Mn2BiSb2O7 (Cmc21)

The starting structure is that of Mn2Bi3O7 (Cmc21), with the Bi on one of its sites replaced by Sb.

Method
VASP relaxed the atoms and the lattice in PBE+U, with PBE PAW potentials (O, Mn_pv, Sb, Bi), a 520 eV cutoff, Gaussian smearing of 0.05 eV, U = 3.9 eV on Mn d and 4×4×4 k-points along the computed cell's own vectors. r2SCAN was run once at that geometry, with no U, from the same starting spins. The spins are collinear and spin–orbit coupling is left out, so no moment has an orbital part. An atom's moment is the part within a sphere round it, so the atoms' moments needn't add up to the cell's. In a test, such moments on V to Ni lay typically 0.2 to 0.4 μB from measured ordered moments. In a test, a search of spin orders like the one below ended with antiparallel spins for three in four known antiferromagnets, and with parallel ones for seven in eight ferromagnets.

Computing times, on virtual CPUs of a shared server
Method | k-points | Work | Runs | Total CPU time
PBE+U (VASP) | 4×4×4 | 1 cell of 24 atoms, relaxed | 27 | 18 h
r2SCAN (VASP) | 4×4×4 | 1 cell of 24 atoms, fixed geometry | 1 | 1.9 h
A total includes any relaxation, mostly from another method's geometry, and further runs for band edges, spin states, other properties or references, whose cells and meshes can differ.

A machine-learned potential finds that the relaxed structure, once disturbed, distorts and gains about 24 meV per atom or more. The atoms moved far, or the cell changed much in shape, as it relaxed. So its bonds may not be those of the starting structure. In a metal, r2SCAN tends to overstate moments. The PBE+U formation energy is against the pure elements, each relaxed by the same method but with no U on Mn. It includes the fitted corrections of Wang et al. (2021) that the Materials Project uses: −0.687 eV for each O and −1.668 eV for each Mn. In a test on known compounds, such values lay typically 0.05 eV per atom from measured enthalpies, and over 0.18 in one case of ten. It doesn't show whether the crystal is stable against other compounds.

Structure
The crystal is orthorhombic (Cmc21). Its 24-atom cell in fractional coordinates:
a, b, c = 10.683, 10.683, 5.626 Å; α, β, γ = 90°, 90°, 31.15°
O 0.634 0.366 0.4281
O 0.366 0.634 0.9281
O 0.0886 0.3591 0.582
O 0.6409 0.9114 0.582
O 0.9114 0.6409 0.082
O 0.3591 0.0886 0.082
O 0.6282 0.6546 0.7417
O 0.3454 0.3718 0.7417
O 0.3718 0.3454 0.2417
O 0.6546 0.6282 0.2417
O 0.0782 0.0782 0.7398
O 0.9218 0.9218 0.7398
O 0.9218 0.9218 0.2398
O 0.0782 0.0782 0.2398
Mn 0.3555 0.8435 0.9948
Mn 0.1565 0.6445 0.9948
Mn 0.6445 0.1565 0.4948
Mn 0.8435 0.3555 0.4948
Sb 0.9389 0.4393 0.9664
Sb 0.5607 0.0611 0.9664
Sb 0.0611 0.5607 0.4664
Sb 0.4393 0.9389 0.4664
Bi 0.2164 0.7836 0.5525
Bi 0.7836 0.2164 0.0525

Spin moments in μB, in the same order of atoms:
PBE+U: 0.00 0.00 0.01 −0.01 −0.01 0.01 −0.02 0.02 0.02 −0.02 −0.06 0.06 0.06 −0.06 4.41 −4.41 −4.41 4.41 0.00 0.00 0.00 0.00 0.00 0.00
r2SCAN: 0.00 0.00 0.01 −0.01 −0.01 0.01 0.02 −0.02 −0.02 0.02 −0.02 0.02 0.02 −0.02 4.23 −4.23 −4.23 4.23 0.00 0.00 0.00 0.00 0.00 0.00

Results
Net spin moment of the 24-atom cell: PBE+U gives 0.00 μB, r2SCAN gives 0.00 μB
Formation energy: PBE+U gives −1.695 eV/atom
Volume: PBE+U gives 13.84 Å³ per atom

In PBE+U the state given has antiparallel spins that cancel, and no gap or one of under 0.1 eV. Its spins started with sizes of 5 μB on Mn. The crystal was first relaxed from a start with parallel spins, and two other patterns of signs were then tried at that geometry. The lower lay 6 meV per atom of Mn below the first state, so it was relaxed in its turn and is the one given. The first had parallel spins, with a net moment of 18.14 μB for this cell. So small a difference leaves the true order open. The relaxation kept the symmetry of the atoms and their starting spins. Any distortions of under 0.02 Å were then averaged out.